Relaxed structures: BaCoGa6

The amount of Zn in BaCoGa6 was varied, by putting it in place of one Ga atom (next to 5 Ga) in cells of 32, 16 and 8 atoms. In each cell the atoms and the lattice relaxed.

BaCoGa6 (P4/mmm), relaxed in LDA (Quantum ESPRESSO):
{"group": "P4/mmm", "cell": {"a": 4.221, "c": 8.08}, "sites": [["Ba", "1a", 0, 0, 0], ["Co", "1b", 0, 0, 0.5], ["Ga", "2h", 0.5, 0.5, 0.1558], ["Ga", "4i", 0, 0.5, 0.3436]]}

BaCoGa6 (P4/mmm), relaxed in HISS (our DFT code):
{"group": "P4/mmm", "cell": {"a": 4.287, "c": 8.204}, "sites": [["Ba", "1a", 0, 0, 0], ["Co", "1b", 0, 0, 0.5], ["Ga", "2h", 0.5, 0.5, 0.1566], ["Ga", "4i", 0, 0.5, 0.3453]]}

Zn substituting for Ga (next to 5 Ga) in BaCoGa6 (P4/mmm), 4.17% Zn, relaxed in r2SCAN (our DFT code):
{"group": "I4mm", "cell": {"a": 8.617, "c": 16.421}, "sites": [["Ba", "8c", 0.2498, 0.2498, 0.2497], ["Co", "8c", 0.2497, 0.2497, 0.4998], ["Ga", "2a", 0, 0, 0.1728], ["Ga", "2a", 0, 0, 0.6716], ["Ga", "2a", 0, 0, 0.8291], ["Ga", "4b", 0, 0.5, 0.1706], ["Ga", "4b", 0, 0.5, 0.3294], ["Ga", "8d", 0, 0.2478, 0.4224], ["Ga", "8d", 0, 0.2481, 0.0773], ["Ga", "8d", 0, 0.2496, 0.5778], ["Ga", "8d", 0, 0.2506, 0.9221], ["Zn", "2a", 0, 0, 0.3297]]}

Zn substituting for Ga (next to 5 Ga) in BaCoGa6 (P4/mmm), 4.17% Zn, relaxed in PBEsol (our DFT code):
{"group": "I4mm", "cell": {"a": 8.532, "c": 16.367}, "sites": [["Ba", "8c", 0.2499, 0.2499, 0.2497], ["Co", "8c", 0.2498, 0.2498, 0.5], ["Ga", "2a", 0, 0, 0.1742], ["Ga", "2a", 0, 0, 0.6726], ["Ga", "2a", 0, 0, 0.8279], ["Ga", "4b", 0, 0.5, 0.172], ["Ga", "4b", 0, 0.5, 0.3282], ["Ga", "8d", 0, 0.2476, 0.4216], ["Ga", "8d", 0, 0.2483, 0.078], ["Ga", "8d", 0, 0.2499, 0.578], ["Ga", "8d", 0, 0.2506, 0.9218], ["Zn", "2a", 0, 0, 0.3285]]}

Zn substituting for Ga (next to 5 Ga) in BaCoGa6 (P4/mmm), 4.17% Zn, relaxed in r2SCAN+rVV10 (our DFT code):
{"group": "I4mm", "cell": {"a": 8.574, "c": 16.347}, "sites": [["Ba", "8c", 0.2498, 0.2498, 0.2498], ["Co", "8c", 0.2497, 0.2497, 0.4999], ["Ga", "2a", 0, 0, 0.1729], ["Ga", "2a", 0, 0, 0.6718], ["Ga", "2a", 0, 0, 0.8289], ["Ga", "4b", 0, 0.5, 0.1709], ["Ga", "4b", 0, 0.5, 0.3292], ["Ga", "8d", 0, 0.2477, 0.4222], ["Ga", "8d", 0, 0.2481, 0.0775], ["Ga", "8d", 0, 0.2497, 0.5779], ["Ga", "8d", 0, 0.2506, 0.9219], ["Zn", "2a", 0, 0, 0.3293]]}

Zn substituting for Ga (next to 5 Ga) in BaCoGa6 (P4/mmm), 4.17% Zn, relaxed in HISS (our DFT code):
{"group": "I4mm", "cell": {"a": 8.57, "c": 16.407}, "sites": [["Ba", "8c", 0.25, 0.25, 0.7497], ["Co", "8c", 0.2499, 0.2499, 0.5], ["Ga", "2a", 0, 0, 0.172], ["Ga", "2a", 0, 0, 0.6717], ["Ga", "2a", 0, 0, 0.8283], ["Ga", "4b", 0, 0.5, 0.1714], ["Ga", "4b", 0, 0.5, 0.3291], ["Ga", "8d", 0, 0.2474, 0.4233], ["Ga", "8d", 0, 0.2485, 0.0765], ["Ga", "8d", 0, 0.2501, 0.5776], ["Ga", "8d", 0, 0.2504, 0.9224], ["Zn", "2a", 0, 0, 0.3283]]}

Zn substituting for Ga (next to 5 Ga) in BaCoGa6 (P4/mmm), 4.17% Zn, relaxed in HSE06 (our DFT code):
{"group": "I4mm", "cell": {"a": 8.602, "c": 16.569}, "sites": [["Ba", "8c", 0.25, 0.25, 0.2496], ["Co", "8c", 0.2498, 0.2498, 0.5], ["Ga", "2a", 0, 0, 0.1729], ["Ga", "2a", 0, 0, 0.6721], ["Ga", "2a", 0, 0, 0.828], ["Ga", "4b", 0, 0.5, 0.1717], ["Ga", "4b", 0, 0.5, 0.3286], ["Ga", "8d", 0, 0.248, 0.4231], ["Ga", "8d", 0, 0.2484, 0.0767], ["Ga", "8d", 0, 0.25, 0.5776], ["Ga", "8d", 0, 0.2505, 0.9224], ["Zn", "2a", 0, 0, 0.3285]]}

Zn substituting for Ga (next to 5 Ga) in BaCoGa6 (P4/mmm), 8.33% Zn, relaxed in r2SCAN (our DFT code):
{"group": "I4mm", "cell": {"a": 6.082, "c": 16.445}, "sites": [["Ba", "4b", 0, 0.5, 0.0004], ["Co", "4b", 0, 0.5, 0.2503], ["Ga", "2a", 0, 0, 0.0768], ["Ga", "2a", 0, 0, 0.4202], ["Ga", "2a", 0, 0, 0.5792], ["Ga", "8c", 0.247, 0.247, 0.828], ["Ga", "8c", 0.2482, 0.2482, 0.1723], ["Zn", "2a", 0, 0, 0.9212]]}

Zn substituting for Ga (next to 5 Ga) in BaCoGa6 (P4/mmm), 8.33% Zn, relaxed in PBEsol (our DFT code):
{"group": "I4mm", "cell": {"a": 6.018, "c": 16.393}, "sites": [["Ba", "4b", 0, 0.5, 0.0005], ["Co", "4b", 0, 0.5, 0.2502], ["Ga", "2a", 0, 0, 0.0754], ["Ga", "2a", 0, 0, 0.4216], ["Ga", "2a", 0, 0, 0.5777], ["Ga", "8c", 0.2471, 0.2471, 0.8286], ["Ga", "8c", 0.2484, 0.2484, 0.1719], ["Zn", "2a", 0, 0, 0.9221]]}

Zn substituting for Ga (next to 5 Ga) in BaCoGa6 (P4/mmm), 8.33% Zn, relaxed in r2SCAN+rVV10 (our DFT code):
{"group": "I4mm", "cell": {"a": 6.05, "c": 16.38}, "sites": [["Ba", "4b", 0, 0.5, 0.0004], ["Co", "4b", 0, 0.5, 0.2503], ["Ga", "2a", 0, 0, 0.0765], ["Ga", "2a", 0, 0, 0.4205], ["Ga", "2a", 0, 0, 0.5789], ["Ga", "8c", 0.2469, 0.2469, 0.8282], ["Ga", "8c", 0.2482, 0.2482, 0.1721], ["Zn", "2a", 0, 0, 0.9214]]}

Zn substituting for Ga (next to 5 Ga) in BaCoGa6 (P4/mmm), 8.33% Zn, relaxed in HISS (our DFT code):
{"group": "I4mm", "cell": {"a": 6.043, "c": 16.513}, "sites": [["Ba", "4b", 0, 0.5, 0.0007], ["Co", "4b", 0, 0.5, 0.25], ["Ga", "2a", 0, 0, 0.0774], ["Ga", "2a", 0, 0, 0.4207], ["Ga", "2a", 0, 0, 0.5786], ["Ga", "8c", 0.2472, 0.2472, 0.827], ["Ga", "8c", 0.2484, 0.2484, 0.1728], ["Zn", "2a", 0, 0, 0.9224]]}

Zn substituting for Ga (next to 5 Ga) in BaCoGa6 (P4/mmm), 8.33% Zn, relaxed in HSE06 (our DFT code):
{"group": "I4mm", "cell": {"a": 6.067, "c": 16.653}, "sites": [["Ba", "4b", 0, 0.5, 0.0007], ["Co", "4b", 0, 0.5, 0.2501], ["Ga", "2a", 0, 0, 0.0768], ["Ga", "2a", 0, 0, 0.4213], ["Ga", "2a", 0, 0, 0.5782], ["Ga", "8c", 0.2475, 0.2475, 0.8272], ["Ga", "8c", 0.2486, 0.2486, 0.1727], ["Zn", "2a", 0, 0, 0.9225]]}

Zn substituting for Ga (next to 5 Ga) in BaCoGa6 (P4/mmm), 16.7% Zn, relaxed in r2SCAN (our DFT code) (doubtful):
8
Lattice="4.2952 0 0 0 4.2952 0 0 0 8.2291" pbc="T T T"
Zn 2.148 2.148 1.312
Ga 2.148 0 2.837
Ga 0 2.148 2.837
Co 0 0 4.098
Ga 2.148 0 5.393
Ga 0 2.148 5.393
Ga 2.148 2.148 6.952
Ba 0 0 8.21

Zn substituting for Ga (next to 5 Ga) in BaCoGa6 (P4/mmm), 16.7% Zn, relaxed in PBEsol (our DFT code):
8
Lattice="4.2529 0 0 0 4.2529 0 0 0 8.1906" pbc="T T T"
Zn 2.126 2.126 1.287
Ga 2.126 0 2.808
Ga 0 2.126 2.808
Co 0 0 4.085
Ga 2.126 0 5.376
Ga 0 2.126 5.376
Ga 2.126 2.126 6.947
Ba 0 0 8.171

Zn substituting for Ga (next to 5 Ga) in BaCoGa6 (P4/mmm), 16.7% Zn, relaxed in LDA (Quantum ESPRESSO):
8
Lattice="4.2013 0 0 0 4.2013 0 0 0 8.0851" pbc="T T T"
Zn 2.101 2.101 1.277
Ga 2.101 0 2.768
Ga 0 2.101 2.768
Co 0 0 4.032
Ga 2.101 0 5.306
Ga 0 2.101 5.306
Ga 2.101 2.101 6.855
Ba 0 0 8.071

Zn substituting for Ga (next to 5 Ga) in BaCoGa6 (P4/mmm), 16.7% Zn, relaxed in r2SCAN+rVV10 (our DFT code):
8
Lattice="4.273 0 0 0 4.273 0 0 0 8.1932" pbc="T T T"
Zn 2.137 2.137 1.302
Ga 2.137 0 2.819
Ga 0 2.137 2.819
Co 0 0 4.081
Ga 2.137 0 5.373
Ga 0 2.137 5.373
Ga 2.137 2.137 6.927
Ba 0 0 8.175

Zn substituting for Ga (next to 5 Ga) in BaCoGa6 (P4/mmm), 16.7% Zn, relaxed in HISS (our DFT code):
8
Lattice="4.2613 0 0 0 4.2613 0 0 0 8.3149" pbc="T T T"
Zn 2.131 2.131 1.303
Ga 2.131 0 2.893
Ga 0 2.131 2.893
Co 0 0 4.155
Ga 2.131 0 5.441
Ga 0 2.131 5.441
Ga 2.131 2.131 7.011
Ba 0 0 8.28

Zn substituting for Ga (next to 5 Ga) in BaCoGa6 (P4/mmm), 16.7% Zn, relaxed in HSE06 (our DFT code):
8
Lattice="4.2811 0 0 0 4.2811 0 0 0 8.3679" pbc="T T T"
Zn 2.141 2.141 1.307
Ga 2.141 0 2.905
Ga 0 2.141 2.905
Co 0 0 4.18
Ga 2.141 0 5.478
Ga 0 2.141 5.478
Ga 2.141 2.141 7.068
Ba 0 0 8.334
